Relaxed structures: Ba4Sn3O10

In Ba4Sn3O10, one Sn atom in 6 (site 1 of 2) was replaced by Ga, In or Bi. All runs used one cell of 34 atoms, in which the atoms and the lattice relaxed.

Ga substituting for Sn (site 1 of 2) in Ba4Sn3O10 (I4/mmm), 1 in 6, spin-polarized, relaxed in r2SCAN:
{"group": "Cmmm", "cell": {"a": 5.838, "b": 29.725, "c": 5.838}, "sites": [["Ba", "4i", 0, 0.2971, 0], ["Ba", "4i", 0, 0.4333, 0], ["Ba", "4j", 0, 0.0667, 0.5], ["Ba", "4j", 0, 0.2027, 0.5], ["Ga", "2a", 0, 0, 0], ["O", "4i", 0, 0.0674, 0], ["O", "4i", 0, 0.2071, 0], ["O", "4j", 0, 0.2923, 0.5], ["O", "4j", 0, 0.4309, 0.5], ["O", "8o", 0.2472, 0, 0.2473], ["O", "16r", 0.2498, 0.3624, 0.2501], ["Sn", "2c", 0, 0.5, 0.5], ["Sn", "4i", 0, 0.1373, 0], ["Sn", "4j", 0, 0.3615, 0.5]]}

Ga substituting for Sn (site 1 of 2) in Ba4Sn3O10 (I4/mmm), 1 in 6, spin-polarized, relaxed in PBEsol:
{"group": "Cmmm", "cell": {"a": 5.825, "b": 29.509, "c": 5.825}, "sites": [["Ba", "4i", 0, 0.297, 0], ["Ba", "4i", 0, 0.4335, 0], ["Ba", "4j", 0, 0.0665, 0.5], ["Ba", "4j", 0, 0.2027, 0.5], ["Ga", "2a", 0, 0, 0], ["O", "4i", 0, 0.0676, 0], ["O", "4i", 0, 0.2082, 0], ["O", "4j", 0, 0.291, 0.5], ["O", "4j", 0, 0.4306, 0.5], ["O", "8o", 0.2468, 0, 0.2469], ["O", "16r", 0.2498, 0.3619, 0.2501], ["Sn", "2c", 0, 0.5, 0.5], ["Sn", "4i", 0, 0.1379, 0], ["Sn", "4j", 0, 0.3608, 0.5]]}

In substituting for Sn (site 1 of 2) in Ba4Sn3O10 (I4/mmm), 1 in 6, spin-polarized, relaxed in r2SCAN:
{"group": "Cmmm", "cell": {"a": 5.889, "b": 29.948, "c": 5.889}, "sites": [["Ba", "4i", 0, 0.2969, 0], ["Ba", "4i", 0, 0.4313, 0], ["Ba", "4j", 0, 0.0687, 0.5], ["Ba", "4j", 0, 0.2031, 0.5], ["In", "2a", 0, 0, 0], ["O", "4i", 0, 0.0719, 0], ["O", "4i", 0, 0.2081, 0], ["O", "4j", 0, 0.2917, 0.5], ["O", "4j", 0, 0.4295, 0.5], ["O", "8o", 0.2438, 0.5, 0.2562], ["O", "16r", 0.2493, 0.3608, 0.2506], ["Sn", "2c", 0, 0.5, 0.5], ["Sn", "4i", 0, 0.1395, 0], ["Sn", "4j", 0, 0.3605, 0.5]]}

In substituting for Sn (site 1 of 2) in Ba4Sn3O10 (I4/mmm), 1 in 6, spin-polarized, relaxed in PBEsol:
{"group": "Cmmm", "cell": {"a": 5.876, "b": 29.733, "c": 5.876}, "sites": [["Ba", "4i", 0, 0.2969, 0], ["Ba", "4i", 0, 0.4314, 0], ["Ba", "4j", 0, 0.0686, 0.5], ["Ba", "4j", 0, 0.2031, 0.5], ["In", "2a", 0, 0, 0], ["O", "4i", 0, 0.072, 0], ["O", "4i", 0, 0.2092, 0], ["O", "4j", 0, 0.2906, 0.5], ["O", "4j", 0, 0.4293, 0.5], ["O", "8o", 0.2443, 0.5, 0.2557], ["O", "16r", 0.2494, 0.3604, 0.2505], ["Sn", "2c", 0, 0.5, 0.5], ["Sn", "4i", 0, 0.1401, 0], ["Sn", "4j", 0, 0.3599, 0.5]]}

Bi substituting for Sn (site 1 of 2) in Ba4Sn3O10 (I4/mmm), 1 in 6, spin-polarized, relaxed in r2SCAN:
{"group": "C2/m", "cell": {"a": 5.916, "b": 30.067, "c": 5.915, "beta": 90.0}, "sites": [["Ba", "4g", 0, 0.2967, 0], ["Ba", "4g", 0, 0.4288, 0], ["Ba", "4h", 0, 0.0713, 0.5], ["Ba", "4h", 0, 0.2037, 0.5], ["Bi", "2a", 0, 0, 0], ["O", "4g", 0, 0.0729, 0], ["O", "4g", 0, 0.209, 0], ["O", "4h", 0, 0.2917, 0.5], ["O", "4h", 0, 0.4291, 0.5], ["O", "4i", 0.2235, 0.5, 0.761], ["O", "4i", 0.2391, 0, 0.7236], ["O", "8j", 0.2481, 0.3607, 0.2482], ["O", "8j", 0.2481, 0.1393, 0.252], ["Sn", "2d", 0, 0.5, 0.5], ["Sn", "4g", 0, 0.1411, 0], ["Sn", "4h", 0, 0.3601, 0.5]]}

Bi substituting for Sn (site 1 of 2) in Ba4Sn3O10 (I4/mmm), 1 in 6, spin-polarized, relaxed in PBEsol:
{"group": "C2/m", "cell": {"a": 5.894, "b": 29.931, "c": 5.893, "beta": 90.0}, "sites": [["Ba", "4g", 0, 0.072, 0], ["Ba", "4g", 0, 0.2038, 0], ["Ba", "4h", 0, 0.2965, 0.5], ["Ba", "4h", 0, 0.428, 0.5], ["Bi", "2c", 0, 0, 0.5], ["O", "4g", 0, 0.2906, 0], ["O", "4g", 0, 0.4289, 0], ["O", "4h", 0, 0.0731, 0.5], ["O", "4h", 0, 0.2101, 0.5], ["O", "4i", 0.2053, 0.5, 0.7205], ["O", "4i", 0.2205, 0, 0.7947], ["O", "8j", 0.2454, 0.1398, 0.2453], ["O", "8j", 0.2454, 0.3602, 0.2546], ["Sn", "2b", 0, 0.5, 0], ["Sn", "4g", 0, 0.3595, 0], ["Sn", "4h", 0, 0.1418, 0.5]]}
